Sr4Li4Cu3AgO8 (Pm)

This crystal was modelled from SrCu2O2 (I41/amd) by making a 2 + 2 superlattice of Cu and Li (001) planes, then replacing 25% of the Cu by Ag in an ordered pattern.

The geometry is from HSE06 (VASP, 520 eV cutoff) under symmetry constraints. Single-point runs followed with G0W0@r2SCAN (VASP).

Computing times, on virtual CPUs of a shared AMD EPYC server
Method | k-points | One run
HSE06 (VASP) | 3×3×2 | 14 min on 16 CPUs
r2SCAN (VASP) | 4×4×2 | 4.2 min on 6 CPUs
DD-r2SCANH (VASP) | 2×2×1 | 5.6 min on 4 CPUs
G0W0@r2SCAN (VASP) | 2×2×1 | 11 min on 16 CPUs
evGW0@PBEsol (VASP) | 2×2×1 | 13 min on 16 CPUs
One run is the wall time to compute the 20-atom cell from scratch, at fixed geometry with those k-points, plus any analysis of its bands, orbitals and charges, which differs between methods. One run of DD-r2SCANH (VASP) leaves out the run for its permittivity. Semilocal runs correct the energies, forces and stresses of HSE06 (VASP) for a coarse k-mesh, and a single run's time leaves them out.

The G0W0@r2SCAN gap is rough, as its basis and k-mesh aren't fully converged. The HSE06 k-mesh is coarse, which can put its gap about 0.1 eV off.

The crystal is monoclinic, Pm (No. 6), with a = 5.460 Å, b = 5.330 Å, c = 9.959 Å, β = 90.1°. Its sites are O 1b (0.473, 1/2, 0.745), 1a (0.008, 0, 0.256), 1b (0.992, 1/2, 0.999), 1a (0.480, 0, 0.502), 1b (0.927, 1/2, 0.520), 1a (0.508, 0, 0.993), 1a (0.001, 0, 0.756), 1b (0.508, 1/2, 0.236); Li 1a (0.793, 0, 0.900), 2c (0.532, 0.263, 0.615), 1a (0.286, 0, 0.856); Ag 1b (0.210, 1/2, 0.370); Cu 2c (0.001, 0.252, 0.129), 1b (0.718, 1/2, 0.377); Sr 1b (0.017, 1/2, 0.755), 1a (0.504, 0, 0.246), 1b (0.502, 1/2, 0.992), 1a (0.010, 0, 0.510).

At 0 K, the machine-learned potential SevenNet-0 finds no imaginary vibration in a supercell of 80 atoms. Its HSE06 energy of mixing from SrLiCuO2 and SrLiAgO2 in the P-4m2 structure is −6 meV/atom.

Property | Method and value
Band gap (eV) | HSE06 gives 3.21, G0W0@r2SCAN gives 2.79
Formation energy (eV/atom) | HSE06 gives −1.738
Volume per atom (Å³) | HSE06 gives 14.49

In HSE06 the gap is nearly direct in this ordered cell; the valence edge is mainly Cu d. The self-consistent evGW0@PBEsol in the program VASP gives a band gap of 3.14 eV. PBEsol in the program Quantum ESPRESSO disagrees on the band gap, giving 1.70 eV. r2SCAN in the program VASP disagrees on the band gap, giving 1.96 eV.